Computed properties of Nb6Cd3Ag (Amm2)

This crystal was modelled from Ta3Au2 (I4/mmm) by replacing 25% of the Au by Ag in an ordered pattern, then replacing Au by Cd, then replacing Ta by Nb.

How was it computed?
Structure relaxed by r2SCAN in a DFT program. Relaxed separately: the hybrid HSE06 and PBEsol.

Computing times, on virtual CPUs of a shared AMD EPYC server
Method | k-points | One run
r2SCAN | 7×7×7 | 2.3 min on 1 CPU
PBEsol | 7×7×7 | 1.7 min on 1 CPU
HSE06 | 7×7×7 | 87 s on 12 CPUs
One run is the wall time to compute the 10-atom cell from scratch, at fixed geometry with those k-points, plus any analysis of its bands, orbitals and charges, which differs between methods.

HSE06 tends to make a metal's bands too wide and its moments too large, so a GGA is often nearer to measurement. The density of states is a broadened average over interpolated bands, and can be 20% or more from the value at the Fermi level itself.

Where are the atoms?
The crystal is orthorhombic (Amm2). Its primitive cell in JSON:
{"lattice_angstrom": [[3.3858, 3.3858, 0.0], [3.3875, -3.3875, 0.0], [-1.6929, -1.6929, -8.1851]], "species": ["Nb", "Nb", "Nb", "Nb", "Nb", "Nb", "Ag", "Cd", "Cd", "Cd"], "fractional": [[0.9997, 0.0, 0.9995], [0.4994, 0.5, 0.9988], [0.5868, 0.0, 0.1736], [0.0875, 0.5, 0.1751], [0.9114, 0.5, 0.8228], [0.412, 0.0, 0.8239], [0.802, 0.0, 0.604], [0.3005, 0.5, 0.6011], [0.7004, 0.5, 0.4009], [0.2002, 0.0, 0.4003]]}

What does the calculation predict?
Property | r2SCAN | HSE06 | PBEsol
Formation energy (eV/atom) | 0.093 | 0.083 | 0.091
Volume per atom (Å³) | 18.78 | 18.82 | 18.23
Bulk modulus (GPa) | n/a | n/a | 130
Density of states within 0.4 eV of E_F (states/eV per atom) | 0.59 | 0.44 | 0.64
Shear modulus (GPa) | n/a | n/a | 50
Debye temperature from elasticity (K) | n/a | n/a | 298

It has no band gap in r2SCAN, and the states at the Fermi level are mainly Nb d. It has none in HSE06 either.

What is known of its stability?
At 0 K, r2SCAN finds no imaginary vibration at the zone centre. In r2SCAN it is unstable against its elements.